Relaxed structures: Sr2FeAgO6

In Sr2FeAgO6, every Sr atom was replaced by Ca or Ba. Each began in the structure of Sr2FeAgO6, and the atoms and the lattice relaxed within its symmetry.

Sr2FeAgO6 (R-3), spin-polarized, relaxed in AM05 (VASP):
{"group": "R-3", "cell": {"a": 5.61, "c": 13.296}, "sites": [["Ag", "3b", 0, 0, 0.5], ["Fe", "3a", 0, 0, 0], ["O", "18f", 0.0233, 0.4558, 0.7465], ["Sr", "6c", 0, 0, 0.2487]]}

Sr2FeAgO6 (R-3), spin-polarized, relaxed in MS-PBEl (VASP):
{"group": "R-3", "cell": {"a": 5.665, "c": 13.528}, "sites": [["Ag", "3b", 0, 0, 0.5], ["Fe", "3a", 0, 0, 0], ["O", "18f", 0.0227, 0.4596, 0.7462], ["Sr", "6c", 0, 0, 0.249]]}

Sr2FeAgO6 (R-3), spin-polarized, relaxed in WC (SIESTA):
{"group": "R-3", "cell": {"a": 5.647, "c": 13.28}, "sites": [["Ag", "3b", 0, 0, 0.5], ["Fe", "3a", 0, 0, 0], ["O", "18f", 0.027, 0.4529, 0.7464], ["Sr", "6c", 0, 0, 0.2484]]}

Ca2FeAgO6 (R-3), spin-polarized, relaxed in r2SCAN (our DFT code):
{"group": "R-3", "cell": {"a": 5.536, "c": 12.894}, "sites": [["Ag", "3b", 0, 0, 0.5], ["Ca", "6c", 0, 0, 0.2429], ["Fe", "3a", 0, 0, 0], ["O", "18f", 0.0292, 0.43, 0.7483]]}

Ca2FeAgO6 (R-3), spin-polarized, relaxed in MS-PBEl (VASP):
{"group": "R-3", "cell": {"a": 5.593, "c": 13.055}, "sites": [["Ag", "3b", 0, 0, 0.5], ["Ca", "6c", 0, 0, 0.2421], ["Fe", "3a", 0, 0, 0], ["O", "18f", 0.0282, 0.4324, 0.7484]]}

Ba2FeAgO6 (Fm-3m), spin-polarized, not the ground state, relaxed in AM05 (VASP):
{"group": "Fm-3m", "cell": {"a": 8.019}, "sites": [["Ag", "4b", 0, 0, 0.5], ["Ba", "8c", 0.25, 0.25, 0.25], ["Fe", "4a", 0, 0, 0], ["O", "24e", 0, 0, 0.2338]]}

Ba2FeAgO6 (Fm-3m), spin-polarized, not the ground state, relaxed in r2SCAN (our DFT code):
{"group": "Fm-3m", "cell": {"a": 8.066}, "sites": [["Ag", "4b", 0, 0, 0.5], ["Ba", "8c", 0.25, 0.25, 0.25], ["Fe", "4a", 0, 0, 0], ["O", "24e", 0, 0, 0.2327]]}

Ba2FeAgO6 (Fm-3m), spin-polarized, not the ground state, relaxed in MS-PBEl (VASP):
{"group": "Fm-3m", "cell": {"a": 8.124}, "sites": [["Ag", "4b", 0, 0, 0.5], ["Ba", "8c", 0.25, 0.25, 0.25], ["Fe", "4a", 0, 0, 0], ["O", "24e", 0, 0, 0.2334]]}

Ba2FeAgO6 (Fm-3m), spin-polarized, not the ground state, relaxed in HSE06 (our DFT code):
{"group": "Fm-3m", "cell": {"a": 8.044}, "sites": [["Ag", "4b", 0, 0, 0.5], ["Ba", "8c", 0.25, 0.25, 0.25], ["Fe", "4a", 0, 0, 0], ["O", "24e", 0, 0, 0.2347]]}

Ba2FeAgO6 (Fm-3m), spin-polarized, not the ground state, relaxed in WC (SIESTA):
{"group": "Fm-3m", "cell": {"a": 8.07}, "sites": [["Ag", "4b", 0, 0, 0.5], ["Ba", "8c", 0.25, 0.25, 0.25], ["Fe", "4a", 0, 0, 0], ["O", "24e", 0, 0, 0.2318]]}

Ca2FeAgO6 (R-3), held on the lattice of Sr2FeAgO6, spin-polarized, relaxed in PBEsol (our DFT code):
{"group": "R-3", "cell": {"a": 5.597, "c": 13.237}, "sites": [["Ag", "3b", 0, 0, 0.5], ["Ca", "6c", 0, 0, 0.2357], ["Fe", "3a", 0, 0, 0], ["O", "18f", 0.0355, 0.4302, 0.749]]}

Ca2FeAgO6 (R-3), held on the lattice of Sr2FeAgO6, spin-polarized, relaxed in MS-PBEl (VASP):
{"group": "R-3", "cell": {"a": 5.665, "c": 13.527}, "sites": [["Ag", "3b", 0, 0, 0.5], ["Ca", "6c", 0, 0, 0.2375], ["Fe", "3a", 0, 0, 0], ["O", "18f", 0.033, 0.434, 0.7483]]}

Ca2FeAgO6 (R-3), held on the lattice of Sr2FeAgO6, spin-polarized, relaxed in HSE06 (our DFT code) (doubtful):
{"group": "R-3", "cell": {"a": 5.588, "c": 13.39}, "sites": [["Ag", "3b", 0, 0, 0.5], ["Ca", "6c", 0, 0, 0.237], ["Fe", "3a", 0, 0, 0], ["O", "18f", 0.0352, 0.4305, 0.7477]]}
